Zr2Hf3TiO2 (Imm2)

Zr2Hf3TiO2 was built from ZrTi2O (Cmmm) by replacing 75% of the Ti by Hf in an ordered pattern.

How was it computed?
r2SCAN: meta-GGA DFT (our DFT code), gave the structure
PBEsol: plane-wave DFT (our DFT code), relaxed for itself
MACE-MPA-0: machine-learned potential, relaxed for itself
vdW-DF2: plane-wave DFT (VASP), relaxed for itself

Computing times, on virtual CPUs of a shared AMD EPYC server
Method | k-points | One run
r2SCAN (our DFT code) | 10×10×10 | 4.3 min on 1 CPU
PBEsol (our DFT code) | 10×10×10 | 2.6 min on 1 CPU
vdW-DF2 (VASP) | 10×10×10 | not given
r2SCAN (our DFT code, second run) | 10×10×10 | 2.1 min on 1 CPU
MACE-MPA-0 | n/a | under 1 s on 1 CPU
PBEsol+DMFT (w2dynamics) | 8×8×8 | not given
One run is the wall time to compute the 8-atom cell from scratch, at fixed geometry with those k-points, plus any analysis of its bands, orbitals and charges, which differs between methods. DMFT's k-points and times are for primitive cells, which can have fewer atoms, and one run covers its bands and all the iterations of its loop.

vdW-DF2 is the second nonlocal van der Waals functional, made for molecules. The density of states is a broadened average over interpolated bands, and can be 20% or more from the value at the Fermi level itself.

What does the calculation predict?
Property | r2SCAN | PBEsol | MACE-MPA-0 | vdW-DF2
Formation energy (eV/atom) | −1.488 | −1.435 | −1.426 | −1.453
Volume per atom (Å³) | 16.71 | 16.30 | 16.79 | 17.77
Bulk modulus (GPa) | n/a | 148 | 142 | n/a
Density of states within 0.4 eV of E_F (states/eV per atom) | 0.47 | 0.52 | n/a | 0.59
Shear modulus (GPa) | n/a | 83 | 52 | n/a
Debye temperature from elasticity (K) | n/a | 373 | 298 | n/a

It has no band gap in r2SCAN, and the states at the Fermi level are mainly Zr d and Hf d. Dynamical mean-field theory (PBEsol+DMFT in w2dynamics; U = 4.6 eV and J = 0.57 eV on Ti d; a static U of 8 eV on O p) describes the paramagnet at 600 K. Such results depend on U and J, and some true Mott insulators stay metals. The paramagnet is a Fermi liquid. It has a mass enhancement of 1.0 and no large unscreened d moment.

What is known of its stability?
At 0 K, r2SCAN finds no imaginary vibration at the zone centre. Its r2SCAN energy of mixing from ZrTi2O and ZrHf2O in the Cmmm structure is +10 meV/atom.

Where are the atoms?
Orthorhombic, Imm2 (No. 44), with a = 4.862 Å, b = 6.263 Å, c = 8.782 Å
O 4d (0, 0.253, 0.498)
Hf 2a (0, 0, 0.676), 2b (1/2, 0, 0.170), 2a (0, 0, 0.328)
Ti 2b (0, 1/2, 0.333)
Zr 4d (0, 0.249, 0.999)